Crystal record: Ta5CrC6 (Cmmm)

Ta5CrC6 was derived from Ta5WC6 (Cmmm; itself made from TaC by substitution) by replacing W by Cr.

How was it computed?
Structure relaxed by PBE in the program Quantum ESPRESSO. Relaxed separately: the machine-learned potential MACE-MPA-0.

Computing times, on virtual CPUs of a shared server
Method | k-points | One run
PBE (Quantum ESPRESSO) | 7×7×7 | 4.8 min on 16 CPUs
MACE-MPA-0 | n/a | under 1 s on 1 CPU
One run is the wall time to compute the 12-atom cell from scratch, at fixed geometry with those k-points, plus any analysis of its bands, orbitals and charges, which differs between methods.

The density of states is a broadened average over interpolated bands, and can be 20% or more from the value at the Fermi level itself. The formation energy's elemental references include diamond-cubic C. The spins were started parallel, and another order may lie lower.

Where are the atoms?
The crystal is orthorhombic (Cmmm). Its primitive cell in POSCAR format:
Ta5CrC6
1.0
0 -6.6444 -2.2221
0 6.6444 -2.2221
4.4478 0 0
C Ta Cr
6 5 1
Direct
0 0 0.5
0.3355 0.6645 0.5
0.6645 0.3355 0.5
0.5 0.5 0
0.8328 0.1672 0
0.1672 0.8328 0
0.6632 0.3368 0
0 0 0
0.3368 0.6632 0
0.1623 0.8377 0.5
0.8377 0.1623 0.5
0.5 0.5 0.5

What does the calculation predict?
Property | PBE | MACE-MPA-0
Formation energy (eV/atom) | −0.531 | −0.523
Spin moment per atom (μB) | 0.16 | n/a
Volume per atom (Å³) | 10.94 | 10.82
Bulk modulus (GPa) | n/a | 352
Density of states within 0.4 eV of E_F (states/eV per atom) | 0.32 | n/a

It has no band gap in PBE, and the states at the Fermi level are mainly Ta d and Cr d.

What is known of its stability?
At 0 K, MACE-MPA-0 finds it unstable, with imaginary vibration at the zone centre (down to 63i cm⁻¹).